Relaxed structures: Ta4VN5

One point defect at a time was put into Ta4VN5: Ta vacancy (site 2 of 2); V-on-Ta antisite (site 2 of 2); O interstitial. The perfect cell has 40 atoms. Its lattice was held, and the atoms relaxed.

Ta4VN5 (P-6m2), relaxed in PBEsol:
{"group": "P-6m2", "cell": {"a": 2.894, "c": 14.102}, "sites": [["N", "1e", "2/3", "1/3", 0], ["N", "2i", "2/3", "1/3", 0.2042], ["N", "2i", "2/3", "1/3", 0.408], ["Ta", "2g", 0, 0, 0.1022], ["Ta", "2g", 0, 0, 0.3068], ["V", "1b", 0, 0, 0.5]]}

Ta4VN5 (P-6m2), relaxed in r2SCAN+D3(BJ):
{"group": "P-6m2", "cell": {"a": 2.897, "c": 14.128}, "sites": [["N", "1e", "2/3", "1/3", 0], ["N", "2i", "2/3", "1/3", 0.2041], ["N", "2i", "2/3", "1/3", 0.4078], ["Ta", "2g", 0, 0, 0.1022], ["Ta", "2g", 0, 0, 0.3067], ["V", "1b", 0, 0, 0.5]]}

A neutral Ta vacancy (site 2 of 2) in Ta4VN5 (P-6m2), 40-atom cell, spin-polarized, relaxed in r2SCAN:
{"group": "P3m1", "cell": {"a": 5.814, "c": 14.168}, "sites": [["N", "1b", "1/3", "2/3", 0.0003], ["N", "1b", "1/3", "2/3", 0.2077], ["N", "1b", "1/3", "2/3", 0.4035], ["N", "1b", "1/3", "2/3", 0.5916], ["N", "1b", "1/3", "2/3", 0.7959], ["N", "3d", 0.3317, 0.1658, 0.0021], ["N", "3d", 0.3323, 0.1662, 0.7959], ["N", "3d", 0.3333, 0.1666, 0.5906], ["N", "3d", 0.349, 0.1745, 0.2037], ["N", "3d", 0.3496, 0.1748, 0.4084], ["Ta", "1a", 0, 0, 0.1124], ["Ta", "1a", 0, 0, 0.6915], ["Ta", "1a", 0, 0, 0.8998], ["Ta", "3d", 0.0001, 0.5001, 0.8987], ["Ta", "3d", 0.0002, 0.5001, 0.6925], ["Ta", "3d", 0.5013, 0.0026, 0.1034], ["Ta", "3d", 0.506, 0.012, 0.3066], ["V", "1a", 0, 0, 0.4894], ["V", "3d", 0.5032, 0.0064, 0.4984]]}

A neutral Ta vacancy (site 2 of 2) in Ta4VN5 (P-6m2), 40-atom cell, spin-polarized, relaxed in PBEsol:
{"group": "P3m1", "cell": {"a": 5.788, "c": 14.102}, "sites": [["N", "1b", "1/3", "2/3", 0.0002], ["N", "1b", "1/3", "2/3", 0.2074], ["N", "1b", "1/3", "2/3", 0.4041], ["N", "1b", "1/3", "2/3", 0.5913], ["N", "1b", "1/3", "2/3", 0.7958], ["N", "3d", 0.3315, 0.1657, 0.0021], ["N", "3d", 0.3323, 0.1661, 0.7958], ["N", "3d", 0.3328, 0.1664, 0.5903], ["N", "3d", 0.3491, 0.1746, 0.2036], ["N", "3d", 0.3496, 0.1748, 0.4089], ["Ta", "1a", 0, 0, 0.1124], ["Ta", "1a", 0, 0, 0.6914], ["Ta", "1a", 0, 0, 0.8997], ["Ta", "3d", 0.0001, 0.5001, 0.8987], ["Ta", "3d", 0.0002, 0.5001, 0.6924], ["Ta", "3d", 0.5012, 0.0024, 0.1034], ["Ta", "3d", 0.5055, 0.0111, 0.3067], ["V", "1a", 0, 0, 0.4897], ["V", "3d", 0.5029, 0.0057, 0.4985]]}

A neutral Ta vacancy (site 2 of 2) in Ta4VN5 (P-6m2), 40-atom cell, spin-polarized, relaxed in r2SCAN+D3(BJ):
{"group": "P3m1", "cell": {"a": 5.794, "c": 14.128}, "sites": [["N", "1b", "1/3", "2/3", 0.0003], ["N", "1b", "1/3", "2/3", 0.2077], ["N", "1b", "1/3", "2/3", 0.4038], ["N", "1b", "1/3", "2/3", 0.5914], ["N", "1b", "1/3", "2/3", 0.7958], ["N", "3d", 0.3316, 0.1658, 0.0022], ["N", "3d", 0.3323, 0.1662, 0.7958], ["N", "3d", 0.3331, 0.1665, 0.5904], ["N", "3d", 0.3485, 0.1742, 0.2039], ["N", "3d", 0.3488, 0.1744, 0.4084], ["Ta", "1a", 0, 0, 0.1125], ["Ta", "1a", 0, 0, 0.6914], ["Ta", "1a", 0, 0, 0.8997], ["Ta", "3d", 0.0001, 0.5001, 0.8987], ["Ta", "3d", 0.0002, 0.5001, 0.6925], ["Ta", "3d", 0.5012, 0.0025, 0.1034], ["Ta", "3d", 0.5058, 0.0116, 0.3066], ["V", "1a", 0, 0, 0.4894], ["V", "3d", 0.503, 0.006, 0.4984]]}

A neutral V-on-Ta antisite (site 2 of 2) in Ta4VN5 (P-6m2), 40-atom cell, relaxed in r2SCAN:
{"group": "P3m1", "cell": {"a": 5.814, "c": 14.168}, "sites": [["N", "1b", "1/3", "2/3", 0.0006], ["N", "1b", "1/3", "2/3", 0.2052], ["N", "1b", "1/3", "2/3", 0.4067], ["N", "1b", "1/3", "2/3", 0.5919], ["N", "1b", "1/3", "2/3", 0.796], ["N", "3d", 0.331, 0.1655, 0.4055], ["N", "3d", 0.3324, 0.1662, 0.2061], ["N", "3d", 0.3327, 0.1664, 0.001], ["N", "3d", 0.3329, 0.1665, 0.5913], ["N", "3d", 0.3331, 0.1666, 0.7959], ["Ta", "1a", 0, 0, 0.1051], ["Ta", "1a", 0, 0, 0.6926], ["Ta", "1a", 0, 0, 0.8985], ["Ta", "3d", 0.5, 0, 0.1032], ["Ta", "3d", 0.5, 0, 0.8983], ["Ta", "3d", 0.5, 0.0001, 0.6929], ["Ta", "3d", 0.5011, 0.0023, 0.3068], ["V", "1a", 0, 0, 0.3065], ["V", "1a", 0, 0, 0.4967], ["V", "3d", 0, 0.5, 0.4991]]}

A neutral V-on-Ta antisite (site 2 of 2) in Ta4VN5 (P-6m2), 40-atom cell, relaxed in PBEsol:
{"group": "P3m1", "cell": {"a": 5.788, "c": 14.102}, "sites": [["N", "1b", "1/3", "2/3", 0.0006], ["N", "1b", "1/3", "2/3", 0.2052], ["N", "1b", "1/3", "2/3", 0.4072], ["N", "1b", "1/3", "2/3", 0.5915], ["N", "1b", "1/3", "2/3", 0.7959], ["N", "3d", 0.33, 0.165, 0.4057], ["N", "3d", 0.3314, 0.1657, 0.2064], ["N", "3d", 0.3327, 0.1664, 0.0011], ["N", "3d", 0.3329, 0.1664, 0.5909], ["N", "3d", 0.3331, 0.1666, 0.7958], ["Ta", "1a", 0, 0, 0.105], ["Ta", "1a", 0, 0, 0.6925], ["Ta", "1a", 0, 0, 0.8984], ["Ta", "3d", 0, 0.5, 0.1033], ["Ta", "3d", 0.5, 0.0001, 0.8983], ["Ta", "3d", 0.5, 0.0001, 0.6928], ["Ta", "3d", 0.5009, 0.0019, 0.3069], ["V", "1a", 0, 0, 0.3066], ["V", "1a", 0, 0, 0.4969], ["V", "3d", 0.0002, 0.5001, 0.499]]}

A neutral V-on-Ta antisite (site 2 of 2) in Ta4VN5 (P-6m2), 40-atom cell, relaxed in r2SCAN+D3(BJ):
{"group": "P3m1", "cell": {"a": 5.794, "c": 14.128}, "sites": [["N", "1b", "1/3", "2/3", 0.0006], ["N", "1b", "1/3", "2/3", 0.2052], ["N", "1b", "1/3", "2/3", 0.4069], ["N", "1b", "1/3", "2/3", 0.5917], ["N", "1b", "1/3", "2/3", 0.7959], ["N", "3d", 0.3308, 0.1654, 0.4056], ["N", "3d", 0.3322, 0.1661, 0.2062], ["N", "3d", 0.3327, 0.1664, 0.001], ["N", "3d", 0.3329, 0.1664, 0.5911], ["N", "3d", 0.3331, 0.1666, 0.7959], ["Ta", "1a", 0, 0, 0.1051], ["Ta", "1a", 0, 0, 0.6926], ["Ta", "1a", 0, 0, 0.8985], ["Ta", "3d", 0.5, 0, 0.1033], ["Ta", "3d", 0.5, 0, 0.8983], ["Ta", "3d", 0.5, 0.0001, 0.6928], ["Ta", "3d", 0.5011, 0.0022, 0.3068], ["V", "1a", 0, 0, 0.3065], ["V", "1a", 0, 0, 0.4967], ["V", "3d", 0.0001, 0.5, 0.4991]]}

A neutral O interstitial in Ta4VN5 (P-6m2), 40-atom cell, relaxed in r2SCAN:
41
Lattice="5.8143 0 0 -2.9071 5.0353 0 0 0 14.1679" pbc="T T T"
N 1.462 0.831 0.039
N 4.362 0.826 0.043
N 0.01 3.358 0.025
N 2.901 3.363 0.054
Ta -1.448 2.513 1.479
Ta 1.454 2.514 1.474
Ta -2.899 5.031 1.469
Ta 0.004 5.027 1.472
N 1.457 0.833 2.904
N 4.365 0.832 2.904
N 0.004 3.353 2.904
N 2.91 3.352 2.905
Ta 1.456 2.511 4.346
Ta 4.363 2.511 4.345
Ta 0.002 5.03 4.346
Ta 2.91 5.029 4.346
N 1.455 0.832 5.764
N 4.363 0.83 5.762
N 2.908 3.35 5.759
N 0.002 3.351 5.766
V 4.361 2.51 7.049
V 1.445 2.514 7.059
V -2.9 5.028 7.065
V -0.002 5.02 7.063
N 2.888 3.368 8.341
N 1.451 0.824 8.358
N 4.35 0.811 8.353
N 0.004 3.357 8.376
Ta 4.275 2.471 9.704
Ta 0.011 0.014 9.814
Ta 2.947 0.005 9.795
Ta 1.5 2.502 9.771
O -0.725 3.316 11.249
N 1.49 0.839 11.28
N 4.38 0.883 11.279
N 2.881 3.334 11.278
N 0.606 3.607 11.277
Ta 0.017 0.017 12.728
Ta 2.958 0.018 12.757
Ta 1.506 2.505 12.775
Ta 4.288 2.486 12.82

A neutral O interstitial in Ta4VN5 (P-6m2), 40-atom cell, relaxed in PBEsol:
41
Lattice="5.7875 0 0 -2.8938 5.0121 0 0 0 14.1015" pbc="T T T"
N 1.454 0.824 0.04
N 4.342 0.82 0.043
N 0.01 3.34 0.027
N 2.889 3.348 0.053
Ta -1.442 2.5 1.471
Ta 1.447 2.501 1.468
Ta -2.886 5.007 1.463
Ta 0.004 5.002 1.466
N 1.45 0.827 2.891
N 4.344 0.827 2.891
N 0.004 3.336 2.892
N 2.897 3.335 2.892
Ta 1.448 2.498 4.327
Ta 4.342 2.498 4.327
Ta 0.002 5.005 4.328
Ta 2.896 5.004 4.327
N 1.448 0.827 5.742
N 4.342 0.825 5.741
N 0.001 3.334 5.743
N 2.894 3.332 5.738
V 1.438 2.5 7.025
V 4.341 2.497 7.017
V -2.889 5.004 7.032
V -0.003 4.995 7.03
N 1.443 0.817 8.312
N 4.328 0.805 8.309
N 0.003 3.338 8.327
N 2.876 3.353 8.298
Ta 1.493 2.485 9.723
Ta 4.257 2.46 9.66
Ta 0.035 5.011 9.75
Ta 0.009 0.013 9.766
N 1.479 0.841 11.227
N 4.365 0.887 11.226
N 2.871 3.319 11.224
O -0.725 3.35 11.193
N 0.619 3.591 11.224
Ta 0.016 0.017 12.668
Ta 2.944 0.014 12.696
Ta 1.499 2.49 12.717
Ta 4.273 2.477 12.756

A neutral O interstitial in Ta4VN5 (P-6m2), 40-atom cell, relaxed in r2SCAN+D3(BJ):
41
Lattice="5.7941 0 0 -2.8971 5.0178 0 0 0 14.1279" pbc="T T T"
N 1.456 0.827 0.039
N 4.347 0.822 0.042
N 0.01 3.345 0.024
N 2.891 3.351 0.054
Ta -1.444 2.504 1.475
Ta 1.449 2.504 1.471
Ta -2.889 5.013 1.465
Ta 0.004 5.009 1.468
N 1.451 0.829 2.896
N 4.349 0.828 2.896
N 0.004 3.341 2.897
N 2.9 3.34 2.897
Ta 1.45 2.502 4.335
Ta 4.347 2.501 4.334
Ta 0.002 5.012 4.335
Ta 2.899 5.011 4.334
N 4.348 0.826 5.749
N 2.898 3.337 5.745
N 1.45 0.828 5.75
N 0.001 3.339 5.752
V 1.44 2.504 7.039
V 4.346 2.501 7.03
V -2.891 5.01 7.045
V -0.002 5.002 7.043
N 1.446 0.82 8.331
N 4.335 0.808 8.327
N 0.004 3.344 8.35
N 2.879 3.356 8.315
Ta 1.495 2.491 9.741
Ta 4.261 2.464 9.678
Ta 0.01 0.014 9.786
Ta 2.936 0.003 9.767
N 1.484 0.839 11.247
N 4.367 0.884 11.247
O -0.725 3.326 11.217
N 2.872 3.322 11.246
N 0.61 3.592 11.244
Ta 0.016 0.017 12.692
Ta 2.947 0.015 12.72
Ta 1.5 2.495 12.739
Ta 4.274 2.478 12.783
